Relaxed structures: Y2Ru2GeSi

In Y2Ru2GeSi, every Y atom was replaced by Sc or Lu. Each began in the structure of Y2Ru2GeSi, and the atoms and the lattice relaxed within its symmetry.

Sc2Ru2GeSi (Pmn21), held on the lattice of Y2Ru2GeSi, relaxed in PBE (GPAW):
{"group": "Pmn2_1", "cell": {"a": 4.365, "b": 7.032, "c": 7.21}, "sites": [["Ge", "2a", 0, 0.4563, 0.8891], ["Ru", "2a", 0, 0.0899, 0.9401], ["Ru", "2a", 0, 0.6073, 0.5596], ["Sc", "2a", 0, 0.2571, 0.305], ["Sc", "2a", 0, 0.7744, 0.1966], ["Si", "2a", 0, 0.9535, 0.6096]]}
